Tetragonal GeBiO2I from first principles

GeBiO2I was derived from PbBiO2I (I4mm) by replacing Pb by Ge.

How was it computed?
The geometry is from HSE06 (VASP, 520 eV cutoff) under symmetry constraints. Values from r2SCAN (VASP) and the machine-learned potential MACE-MPA-0 follow a separate relaxation.

Computing times, on virtual CPUs of a shared Intel Xeon server
Method | k-points | One run
HSE06 (VASP) | 3×3×3 | 3.9 min on 1 CPU
r2SCAN (VASP) | 6×6×6 | 92 s on 1 CPU
mBJ (VASP) | 6×6×6 | 3.5 min on 1 CPU
rMGGAC (VASP) | 6×6×6 | 5.3 min on 1 CPU
DSH (VASP) | 4×4×4 | 2.8 min on 8 CPUs
HSE06+BSE (VASP) | 7×7×7 | 13 min on 16 CPUs
MACE-MPA-0 | n/a | under 1 s on 1 CPU
One run is the wall time to compute the 5-atom cell from scratch, at fixed geometry with those k-points, plus any analysis of its bands, orbitals and charges, which differs between methods. One run of DSH (VASP) leaves out the run for its permittivity. Semilocal runs correct the energies, forces and stresses of HSE06 (VASP) for a coarse k-mesh, and a single run's time leaves them out. The time of a method with +BSE in its name includes its semilocal bands and screening, but not the run whose gap it borrows.

A machine-learned potential finds that this structure, once disturbed, distorts and gains at least 29 meV per atom. Spin-orbit coupling is left out of the properties listed below, though the crystal holds Bi and I. The formation energy's elemental references include the I2 molecule. Optical values are for the mean permittivity over polarisations, from direct transitions, broadened by 0.1 eV or more, and lack excitons, local fields and phonons. They have a k-mesh of their own (14×14×14), which can leave them a few per cent off. For HSE06 they come from its own bands, often on a coarser mesh. The onset of absorption is not the band gap. In tests on known crystals, it was typically 23% too low in PBEsol and 8% too low in r2SCAN, but 9% too high with the hybrid HSE06. In tests on transparent crystals, the index at 589 nm was typically 11% too high in PBEsol and 6% too high in r2SCAN, and 3 or 4% off with the hybrid HSE06. The HSE06 k-mesh is coarse, which can put its gap about 0.1 eV off.

Where are the atoms?
The crystal is tetragonal, I4mm (No. 107), with a = 3.875 Å, c = 13.897 Å. Its sites are O 4b (0, 1/2, 0.0908); I 2a (0, 0, 0.3217); Ge 2a (0, 0, 0.0208); Bi 2a (0, 0, 0.6782).

What does the calculation predict?
Property | Method and value
Band gap (eV) | HSE06 gives 2.62, r2SCAN gives 2.19
Formation energy (eV/atom) | HSE06 gives −0.962, r2SCAN gives −1.078, MACE-MPA-0 gives −1.119
Volume per atom (Å³) | HSE06 gives 20.86, r2SCAN gives 20.71, MACE-MPA-0 gives 21.47
Onset of strong absorption (10 per μm), in eV | HSE06 gives 3.72, r2SCAN gives 3.20
Reflectance at 589 nm (%) | HSE06 gives 19.6, r2SCAN gives 23.3

In HSE06 the gap is indirect. Local-orbital PBEsol in the program SIESTA disagrees on the band gap, giving 1.48 eV. PBEsol in the program VASP disagrees on the reflectance at 589 nm, giving 29.4%. Excitons were added by the Bethe-Salpeter equation (HSE06+BSE, in VASP), on r2SCAN bands moved rigidly to the gap of HSE06. The equation's k-mesh and limited bands can put its refractive index 5% off, or 10% near the absorption edge. HSE06's gap is often 1 to 3 eV too narrow in a wide-gap crystal, and about 1 eV in a thin film, which puts the excitons too low by as much, and an index up to 15% too high. In HSE06+BSE, the mean refractive index at 589 nm is 2.99.

What is known of its stability?
At 0 K, PBEsol in the program VASP finds it unstable, with imaginary vibration at the zone centre (down to 98i cm⁻¹).